Relaxed structures: Ca2Pd3Si

The amount of Ge in Ca2Pd3Si was varied, by putting it in place of one Si atom in cells of 48 and 24 atoms. In each cell the atoms and the lattice relaxed.

Ca2Pd3Si (R-3m), relaxed in PBEsol:
{"group": "R-3m", "cell": {"a": 5.554, "c": 11.959}, "sites": [["Ca", "6c", 0, 0, 0.3723], ["Pd", "9d", 0, 0.5, 0.5], ["Si", "3a", 0, 0, 0]]}

Ca2Pd3Si (R-3m), relaxed in HSE06:
{"group": "R-3m", "cell": {"a": 5.644, "c": 11.98}, "sites": [["Ca", "6c", 0, 0, 0.3704], ["Pd", "9d", 0, 0.5, 0.5], ["Si", "3a", 0, 0, 0]]}

Ca2Pd3Si (R-3m), relaxed in HISS:
{"group": "R-3m", "cell": {"a": 5.657, "c": 11.929}, "sites": [["Ca", "6c", 0, 0, 0.3697], ["Pd", "9d", 0, 0.5, 0.5], ["Si", "3a", 0, 0, 0]]}

Ge substituting for Si in Ca2Pd3Si (R-3m), 12.5% Ge, relaxed in r2SCAN:
{"group": "R-3m", "cell": {"a": 11.206, "c": 24.152}, "sites": [["Ca", "6c", 0, 0, 0.1876], ["Ca", "6c", 0, 0, 0.3153], ["Ca", "18h", 0.0001, 0.5001, 0.8146], ["Ca", "18h", 0.001, 0.5005, 0.6857], ["Ge", "3a", 0, 0, 0], ["Pd", "18h", 0.0834, 0.1667, 0.4169], ["Pd", "18h", 0.0839, 0.1677, 0.9137], ["Pd", "36i", 0.0001, 0.2501, 0.2504], ["Si", "3b", 0, 0, 0.5], ["Si", "9d", 0, 0.5, 0.5], ["Si", "9e", 0, 0.5, 0]]}

Ge substituting for Si in Ca2Pd3Si (R-3m), 12.5% Ge, relaxed in PBEsol:
{"group": "R-3m", "cell": {"a": 11.111, "c": 23.998}, "sites": [["Ca", "6c", 0, 0, 0.1878], ["Ca", "6c", 0, 0, 0.3148], ["Ca", "18h", 0, 0.5, 0.8142], ["Ca", "18h", 0.0008, 0.5004, 0.6861], ["Ge", "3a", 0, 0, 0], ["Pd", "18h", 0.0834, 0.1667, 0.4168], ["Pd", "18h", 0.0838, 0.1676, 0.9139], ["Pd", "36i", 0.0001, 0.2501, 0.2504], ["Si", "3b", 0, 0, 0.5], ["Si", "9d", 0, 0.5, 0.5], ["Si", "9e", 0, 0.5, 0]]}

Ge substituting for Si in Ca2Pd3Si (R-3m), 12.5% Ge, relaxed in HSE06:
{"group": "R-3m", "cell": {"a": 11.288, "c": 24.055}, "sites": [["Ca", "6c", 0, 0, 0.187], ["Ca", "6c", 0, 0, 0.3158], ["Ca", "18h", 0.0001, 0.5001, 0.815], ["Ca", "18h", 0.0008, 0.5004, 0.6852], ["Ge", "3a", 0, 0, 0], ["Pd", "18h", 0.0834, 0.1667, 0.4169], ["Pd", "18h", 0.084, 0.1679, 0.9138], ["Pd", "36i", 0.0001, 0.2501, 0.2504], ["Si", "3b", 0, 0, 0.5], ["Si", "9d", 0, 0.5, 0.5], ["Si", "9e", 0, 0.5, 0]]}

Ge substituting for Si in Ca2Pd3Si (R-3m), 12.5% Ge, relaxed in HISS:
{"group": "R-3m", "cell": {"a": 11.314, "c": 23.948}, "sites": [["Ca", "6c", 0, 0, 0.1866], ["Ca", "6c", 0, 0, 0.3161], ["Ca", "18h", 0.0001, 0.5, 0.8154], ["Ca", "18h", 0.0009, 0.5004, 0.6848], ["Ge", "3a", 0, 0, 0], ["Pd", "18h", 0.0834, 0.1667, 0.4169], ["Pd", "18h", 0.084, 0.1679, 0.9139], ["Pd", "36i", 0.0001, 0.2501, 0.2504], ["Si", "3b", 0, 0, 0.5], ["Si", "9d", 0, 0.5, 0.5], ["Si", "9e", 0, 0.5, 0]]}

Ge substituting for Si in Ca2Pd3Si (R-3m), 25% Ge, relaxed in r2SCAN:
{"group": "R-3m", "cell": {"a": 11.21, "c": 12.109}, "sites": [["Ca", "6c", 0, 0, 0.3734], ["Ca", "18h", 0.0009, 0.5004, 0.6291], ["Ge", "3a", 0, 0, 0], ["Pd", "18g", 0, 0.2501, 0.5], ["Pd", "18h", 0.0839, 0.1678, 0.1723], ["Si", "9e", 0, 0.5, 0]]}

Ge substituting for Si in Ca2Pd3Si (R-3m), 25% Ge, relaxed in PBEsol:
{"group": "R-3m", "cell": {"a": 11.111, "c": 12.033}, "sites": [["Ca", "6c", 0, 0, 0.3742], ["Ca", "18h", 0.0007, 0.5004, 0.6282], ["Ge", "3a", 0, 0, 0], ["Pd", "18g", 0, 0.2502, 0.5], ["Pd", "18h", 0.0838, 0.1676, 0.1719], ["Si", "9e", 0, 0.5, 0]]}

Ge substituting for Si in Ca2Pd3Si (R-3m), 25% Ge, relaxed in HSE06:
{"group": "R-3m", "cell": {"a": 11.303, "c": 12.04}, "sites": [["Ca", "6c", 0, 0, 0.3721], ["Ca", "18h", 0.0007, 0.5003, 0.6302], ["Ge", "3a", 0, 0, 0], ["Pd", "18g", 0, 0.25, 0.5], ["Pd", "18h", 0.084, 0.168, 0.172], ["Si", "9e", 0, 0.5, 0]]}

Ge substituting for Si in Ca2Pd3Si (R-3m), 25% Ge, relaxed in HISS:
{"group": "R-3m", "cell": {"a": 11.329, "c": 11.985}, "sites": [["Ca", "6c", 0, 0, 0.3713], ["Ca", "18h", 0.0008, 0.5004, 0.6309], ["Ge", "3a", 0, 0, 0], ["Pd", "18g", 0, 0.25, 0.5], ["Pd", "18h", 0.084, 0.168, 0.1719], ["Si", "9e", 0, 0.5, 0]]}
